Relaxed structures: IrPS

In IrPS, every P atom was replaced by As, W or Bi. Each began in the structure of IrPS, and the atoms and the lattice relaxed within its symmetry.

IrPS (Pmn21), relaxed in LDA (VASP):
{"group": "Pmn2_1", "cell": {"a": 3.602, "b": 4.524, "c": 5.626}, "sites": [["Ir", "2a", 0, 0.2413, 0.0051], ["P", "2a", 0, 0.0482, 0.3857], ["S", "2a", 0, 0.4388, 0.617]]}

IrAsS (Pmn21), held on the lattice of IrPS, relaxed in LDA (VASP):
{"group": "Pmn2_1", "cell": {"a": 3.602, "b": 4.524, "c": 5.626}, "sites": [["As", "2a", 0, 0.0441, 0.3821], ["Ir", "2a", 0, 0.2613, 0.0026], ["S", "2a", 0, 0.4456, 0.6231]]}
